Computed properties of GeSc4Te7 (P-3m1)

GeSc4Te7 was derived from GeBi4Te7 (P-3m1) by replacing Bi by Sc.

Structure relaxed by rev-vdW-DF2 in the program VASP.

Computing times, on virtual CPUs of a shared server
Method | k-points | One run
rev-vdW-DF2 (VASP) | 8×8×1 | 1.9 min on 6 CPUs
One run is the wall time to compute the 12-atom cell from scratch, at fixed geometry with those k-points, plus any analysis of its bands, orbitals and charges, which differs between methods.

Spin-orbit coupling is left out of the properties listed below, though the crystal holds Te. In rev-vdW-DF2, the valence edge lies off the points of symmetry and was only roughly located, which at times puts the hole mass 10% or more off.

The crystal is trigonal (P-3m1). Its primitive cell in extended XYZ format, in Å:
12
Lattice="-2.0641 3.5752 0 -2.0641 -3.5752 0 0 0 23.7157" pbc="T T T"
Ge 0 0 0
Te -2.064 1.192 21.941
Te 0 0 11.858
Te 0 0 18.498
Te 0 0 5.218
Te -2.064 -1.192 1.774
Te -2.064 -1.192 8.426
Te -2.064 1.192 15.289
Sc -2.064 -1.192 20.035
Sc -2.064 1.192 9.97
Sc -2.064 -1.192 13.746
Sc -2.064 1.192 3.681

Sc has 6 Te at 2.84 to 3.05 Å; Ge has 6 Te at 2.97 Å.

Band gap (eV): rev-vdW-DF2 gives 0.39
Formation energy (eV/atom): rev-vdW-DF2 gives −1.004
Volume per atom (Å³): rev-vdW-DF2 gives 29.17
Harmonic-mean electron mass (m_e): rev-vdW-DF2 gives 0.619
Harmonic-mean hole mass (m_e): rev-vdW-DF2 gives 0.37

In rev-vdW-DF2 the gap is indirect; the valence edge is mainly Te p; the conduction edge is mainly Sc d.

At 0 K, local-orbital LDA in the program CP2K finds no imaginary vibration at the zone centre.